Relaxed structures: WMoSe3Te

One point defect at a time was put into WMoSe3Te: Mo vacancy (next to 6 Se); Se-on-W antisite (next to 6 Se). The perfect cell has 36 atoms. Its lattice was held, and the atoms relaxed.

A neutral Mo vacancy (next to 6 Se) in WMoSe3Te (P3m1), 36-atom cell, spin-polarized, relaxed in PBE+D3(BJ) (VASP):
{"group": "P31m", "cell": {"a": 5.772, "c": 25.987}, "sites": [["Mo", "2b", "1/3", "2/3", 0.8711], ["Mo", "3c", 0, 0.6654, 0.6325], ["Se", "1a", 0, 0, 0.1927], ["Se", "1a", 0, 0, 0.6952], ["Se", "2b", "1/3", "2/3", 0.193], ["Se", "2b", "1/3", "2/3", 0.6958], ["Se", "3c", 0, 0.6621, 0.9352], ["Se", "3c", 0, 0.6645, 0.8093], ["Se", "3c", 0, 0.6667, 0.437], ["Se", "3c", 0, 0.6667, 0.3086], ["Te", "1a", 0, 0, 0.0557], ["Te", "1a", 0, 0, 0.5595], ["Te", "2b", "1/3", "2/3", 0.0555], ["Te", "2b", "1/3", "2/3", 0.5592], ["W", "1a", 0, 0, 0.3728], ["W", "2b", "1/3", "2/3", 0.3728], ["W", "3c", 0, 0.666, 0.1294]]}

A neutral Se-on-W antisite (next to 6 Se) in WMoSe3Te (P3m1), 36-atom cell, spin-polarized, relaxed in PBE+D3(BJ) (VASP):
36
Lattice="0 5.7716 0 -4.9984 -2.8858 0 0 0 25.9874" pbc="T T T"
Te -3.353 0.009 1.48
Te -0.021 0.009 1.48
Te -1.686 2.895 1.479
W -3.352 -1.915 3.391
W -1.687 0.972 3.392
W -0.021 3.857 3.392
Se -3.353 0.006 5.043
Se -0.018 0.011 5.043
Se -1.687 2.895 5.048
Se -3.4 -1.888 8.008
Se -1.755 0.793 7.987
Se -4.899 1.119 7.987
W -4.988 -2.801 9.715
W -3.402 -0.055 9.715
Se -1.091 2.551 9.683
Se -3.4 -1.888 11.425
Se -1.755 0.809 11.428
Se -4.913 1.111 11.428
Te -3.371 0.019 14.494
Te -0.038 0.02 14.494
Te -1.704 2.905 14.487
Mo -3.37 -1.905 16.39
Mo -1.704 0.983 16.394
Mo -0.039 3.866 16.394
Se -3.37 0.019 18.032
Se -0.037 0.019 18.032
Se -1.705 2.906 18.033
Se -3.358 -1.912 21.032
Se -1.692 0.974 21.032
Se -0.026 3.86 21.032
Mo -3.358 0.012 22.692
Mo -0.026 0.012 22.692
Mo -1.692 2.898 22.692
Se -3.358 -1.912 24.348
Se -1.692 0.974 24.348
Se -0.025 3.86 24.348
